La2Ni4AsPN2 (Amm2)

La2Ni4AsPN2 was modelled from LaNi2AsN (Cmcm) by replacing 50% of the As by P in an ordered pattern.

We optimised the atoms and lattice with plane-wave r2SCAN in VASP, keeping the symmetry. For comparison we relaxed it with PBEsol (VASP) and the machine-learned potential MACE-MPA-0.

Computing times, on virtual CPUs of a shared Intel Xeon server
Method | k-points | One run
r2SCAN (VASP) | 9×9×5 | not given
PBEsol (VASP) | 9×9×5 | not given
MS1 (VASP) | 9×9×5 | not given
MACE-MPA-0 | n/a | under 1 s on 1 CPU
PBEsol+DMFT (w2dynamics) | 10×10×6 | 15 min on 8 CPUs
One run is the wall time to compute the 10-atom cell from scratch, at fixed geometry with those k-points, plus any analysis of its bands, orbitals and charges, which differs between methods. DMFT's k-points and times are for primitive cells, which can have fewer atoms, and one run covers its bands and all the iterations of its loop.

The properties listed below are for a state with no moment on Ni. The formation energy's elemental references include orthorhombic P. The density of states is a broadened average over interpolated bands, and can be 20% or more from the value at the Fermi level itself. The k-mesh alone can make changes of about 3% in the density of states, so its trend here is hardly resolved.

Property | Method and value
Formation energy (eV/atom) | r2SCAN gives −0.922, PBEsol gives −0.907, MACE-MPA-0 gives −0.832
Volume per atom (Å³) | r2SCAN gives 14.13, PBEsol gives 13.79, MACE-MPA-0 gives 14.10
Bulk modulus (GPa) | MACE-MPA-0 gives 119
Density of states within 0.4 eV of E_F (states/eV per atom) | r2SCAN gives 0.63, PBEsol gives 0.67

It has no band gap in r2SCAN. r2SCAN in the program GPAW has no result, as it didn't converge within the allowed steps. Dynamical mean-field theory (PBEsol+DMFT in w2dynamics; U = 8.9 eV and J = 0.93 eV on Ni d; a static U of 2 eV on As p and 6 eV on N p and 2 eV on P p; no 4f states) describes the paramagnet at 600 K. Such results depend on U and J, and some true Mott insulators stay metals. The paramagnet is a Fermi liquid. It has a mass enhancement of 1.4 and no large unscreened d moment.

At 0 K, MACE-MPA-0 finds no imaginary vibration in a supercell of 80 atoms.

data_La2Ni4AsPN2
_symmetry_space_group_name_H-M 'Amm2'
_symmetry_Int_Tables_number 38
_cell_length_a 6.848
_cell_length_b 3.664
_cell_length_c 11.267
_cell_angle_alpha 90
_cell_angle_beta 90
_cell_angle_gamma 90
loop_
_atom_site_label
_atom_site_fract_x
_atom_site_fract_y
_atom_site_fract_z
N1 0.2496 0 0.0001
Ni1 0.3141 0 0.1727
Ni2 0.2076 0 0.8269
P1 0.5 0 0.7308
As1 0 0 0.2688
La1 0.5 0 0.4613
La2 0 0 0.5396